Relaxed structures: GeCu2O4

In GeCu2O4, one Ge atom in 4 was replaced by Cr or Zn. All runs used one cell of 28 atoms, in which the atoms and the lattice relaxed.

Cr substituting for Ge in GeCu2O4 (C2/c), 1 in 4, spin-polarized, relaxed in r2SCAN:
{"group": "C2", "cell": {"a": 9.757, "b": 7.883, "c": 7.873, "beta": 90.36}, "sites": [["Cr", "2b", 0, 0.5033, 0.5], ["Cu", "4c", 0.123, 0.1259, 0.6248], ["Cu", "4c", 0.1245, 0.6249, 0.1255], ["Cu", "4c", 0.1262, 0.3744, 0.875], ["Cu", "4c", 0.1275, 0.8752, 0.374], ["Ge", "2a", 0, 0.0008, 0], ["Ge", "4c", 0.2497, 0.7497, 0.7494], ["O", "4c", 0.1037, 0.1305, 0.8701], ["O", "4c", 0.1038, 0.3693, 0.6307], ["O", "4c", 0.1038, 0.8694, 0.1305], ["O", "4c", 0.1056, 0.6301, 0.3707], ["O", "4c", 0.1455, 0.8797, 0.6185], ["O", "4c", 0.146, 0.1195, 0.38], ["O", "4c", 0.1462, 0.619, 0.8794], ["O", "4c", 0.1463, 0.3806, 0.1198]]}

Cr substituting for Ge in GeCu2O4 (C2/c), 1 in 4, spin-polarized, relaxed in PBEsol (doubtful):
{"group": "C2", "cell": {"a": 9.936, "b": 7.875, "c": 7.856, "beta": 90.01}, "sites": [["Cr", "2b", 0, 0.5002, 0.5], ["Cu", "4c", 0.1224, 0.1261, 0.6244], ["Cu", "4c", 0.1225, 0.8739, 0.3756], ["Cu", "4c", 0.1267, 0.3751, 0.8745], ["Cu", "4c", 0.1268, 0.6249, 0.1254], ["Ge", "2a", 0, 0, 0], ["Ge", "4c", 0.25, 0.25, 0.2511], ["O", "4c", 0.0952, 0.3727, 0.6277], ["O", "4c", 0.0953, 0.6273, 0.3723], ["O", "4c", 0.1013, 0.1334, 0.8675], ["O", "4c", 0.1013, 0.8666, 0.1325], ["O", "4c", 0.1469, 0.8802, 0.6175], ["O", "4c", 0.1469, 0.1197, 0.3825], ["O", "4c", 0.1481, 0.6173, 0.8799], ["O", "4c", 0.1481, 0.3827, 0.12]]}

Zn substituting for Ge in GeCu2O4 (C2/c), 1 in 4, spin-polarized, relaxed in r2SCAN:
{"group": "C222", "cell": {"a": 7.822, "b": 9.918, "c": 7.839}, "sites": [["Cu", "8l", 0.1246, 0.1328, 0.3732], ["Cu", "8l", 0.1264, 0.3714, 0.1242], ["Ge", "2a", 0, 0, 0], ["Ge", "4k", 0.25, 0.25, 0.7471], ["O", "8l", 0.1194, 0.3536, 0.879], ["O", "8l", 0.121, 0.1432, 0.6194], ["O", "8l", 0.1286, 0.1058, 0.1283], ["O", "8l", 0.1384, 0.3783, 0.3607], ["Zn", "2c", 0, 0.5, 0.5]]}

Zn substituting for Ge in GeCu2O4 (C2/c), 1 in 4, spin-polarized, relaxed in PBEsol (doubtful: it relaxed to a cell whose proportions differ from the given one's by over 8%):
{"group": "C222", "cell": {"a": 7.81, "b": 10.027, "c": 7.828}, "sites": [["Cu", "8l", 0.1249, 0.133, 0.3737], ["Cu", "8l", 0.1259, 0.371, 0.1244], ["Ge", "2a", 0, 0, 0], ["Ge", "4k", 0.25, 0.25, 0.747], ["O", "8l", 0.118, 0.353, 0.8804], ["O", "8l", 0.12, 0.1435, 0.6185], ["O", "8l", 0.1303, 0.1055, 0.1295], ["O", "8l", 0.1382, 0.3795, 0.3606], ["Zn", "2c", 0, 0.5, 0.5]]}
